Relaxed structures: TaVN

In TaVN, every Ta atom was replaced by Zr or W. Each began in the structure of TaVN, and the atoms and the lattice relaxed within its symmetry.

ZrVN (P4/nmm), relaxed in PBE (VASP):
{"group": "P4/nmm", "origin": 2, "cell": {"a": 3.239, "c": 7.369}, "sites": [["N", "2c", 0.25, 0.25, 0.3483], ["V", "2c", 0.25, 0.25, 0.0728], ["Zr", "2c", 0.25, 0.25, 0.6579]]}

ZrVN (P4/nmm), relaxed in r2SCAN (our DFT code):
{"group": "P4/nmm", "origin": 2, "cell": {"a": 3.231, "c": 7.326}, "sites": [["N", "2c", 0.25, 0.25, 0.3491], ["V", "2c", 0.25, 0.25, 0.0721], ["Zr", "2c", 0.25, 0.25, 0.6605]]}

ZrVN (P4/nmm), held on the lattice of TaVN, relaxed in PBEsol (our DFT code):
{"group": "P4/nmm", "origin": 2, "cell": {"a": 3.043, "c": 7.355}, "sites": [["N", "2c", 0.25, 0.25, 0.3501], ["V", "2c", 0.25, 0.25, 0.0717], ["Zr", "2c", 0.25, 0.25, 0.6592]]}

ZrVN (P4/nmm), held on the lattice of TaVN, relaxed in PBE (VASP):
{"group": "P4/nmm", "origin": 2, "cell": {"a": 3.07, "c": 7.463}, "sites": [["N", "2c", 0.25, 0.25, 0.3516], ["V", "2c", 0.25, 0.25, 0.0719], ["Zr", "2c", 0.25, 0.25, 0.6603]]}
